Relaxed structures: HfSi2C3

In HfSi2C3, a fraction x of the Hf atoms was replaced by Zr. Every composition used one cell of 12 atoms with 2 of these sites, and the atoms and the lattice relaxed.

HfSi2C3 (started in Imm2), relaxed in mBEEF (VASP):
{"group": "Cm", "cell": {"a": 5.557, "b": 9.811, "c": 3.195, "beta": 125.08}, "sites": [["C", "2a", 0.0513, 0.5, 0.0514], ["C", "4b", 0.4782, 0.316, 0.9781], ["Hf", "2a", 0.2465, 0, 0.2467], ["Si", "4b", 0.2479, 0.3291, 0.2478]]}

HfZrSi4C6 (Cm), relaxed in mBEEF (VASP):
{"group": "Cm", "cell": {"a": 5.568, "b": 9.845, "c": 5.566, "beta": 109.85}, "sites": [["C", "2a", 0.4707, 0.5, 0.5253], ["C", "2a", 0.4743, 0, 0.0293], ["C", "4b", 0.0104, 0.1839, 0.9888], ["C", "4b", 0.013, 0.3137, 0.4881], ["Hf", "2a", 0.3761, 0.5, 0.1235], ["Si", "4b", 0.376, 0.1715, 0.1242], ["Si", "4b", 0.3763, 0.3291, 0.6237], ["Zr", "2a", 0.3773, 0, 0.6225]]}

ZrSi2C3 (started in Imm2), relaxed in mBEEF (VASP):
{"group": "Cm", "cell": {"a": 5.577, "b": 9.876, "c": 3.203, "beta": 125.05}, "sites": [["C", "2a", 0.0584, 0.5, 0.0585], ["C", "4b", 0.4751, 0.3138, 0.975], ["Si", "4b", 0.2476, 0.3285, 0.2476], ["Zr", "2a", 0.2461, 0, 0.2462]]}
